Ga8PAs6Sb (Cm)

The starting structure is that of GaAs (F-43m), with 1/8 of the As replaced by P and 1/8 of the As replaced by Sb in one ordered arrangement.

Structure relaxed by r2SCAN in our DFT code. Relaxed separately: PBEsol (our DFT code).

Computing times, on virtual CPUs of a shared AMD EPYC server
Method | k-points | One run
r2SCAN (our DFT code) | 6×4×6 | 3.6 min on 2 CPUs
r2SCAN (VASP) | 6×4×6 | not given
PBEsol (our DFT code) | 6×4×6 | 1.8 min on 2 CPUs
r2SCAN+SOC (our DFT code) | 6×4×6 | 6.1 min on 8 CPUs
TM (VASP) | 6×4×6 | not given
HSE06 (our DFT code) | 3×2×3 | 2.4 min on 2 CPUs
One run is the wall time to compute the 16-atom cell from scratch, at fixed geometry with those k-points, plus any analysis of its bands, orbitals and charges, which differs between methods. Semilocal runs correct the energies, forces and stresses of HSE06 (our DFT code) for a coarse k-mesh, and a single run's time leaves them out.

The formation energy's elemental references include orthorhombic P. The hardness isn't simulated, but is estimated as 0.151 times the shear modulus, by Teter's empirical rule. In tests on known covalent crystals, that was typically within 20% of the measured hardness, and at times 50% off. It leaves out the hardening of real samples by alloying, dopants and other defects.

data_Ga8PAs6Sb
_symmetry_space_group_name_H-M 'Cm'
_symmetry_Int_Tables_number 8
_cell_length_a 26.413
_cell_length_b 4.033
_cell_length_c 6.978
_cell_angle_alpha 90
_cell_angle_beta 95.01
_cell_angle_gamma 90
loop_
_atom_site_label
_atom_site_fract_x
_atom_site_fract_y
_atom_site_fract_z
P1 0.2827 0 0.094
Ga1 0.9974 0 0.9878
Ga2 0.496 0 0.5111
Ga3 0.8725 0 0.6247
Ga4 0.2514 0 0.7604
Ga5 0.6245 0 0.8739
Ga6 0.3732 0 0.1232
Ga7 0.7532 0 0.2413
Ga8 0.1319 0 0.3778
As1 0.4031 0 0.4691
As2 0.9041 0 0.9661
As3 0.6599 0 0.2144
As4 0.7797 0 0.5935
As5 0.1578 0 0.7245
As6 0.5302 0 0.8439
Sb1 0.0325 0 0.3443

Property | Method and value
Formation energy (eV/atom) | r2SCAN gives −0.416, PBEsol gives −0.283
Bulk modulus (GPa) | PBEsol gives 67
Vickers hardness estimate (GPa) | PBEsol gives 6.3
Shear modulus (GPa) | PBEsol gives 42

At 0 K, PBEsol finds no imaginary vibration at the zone centre.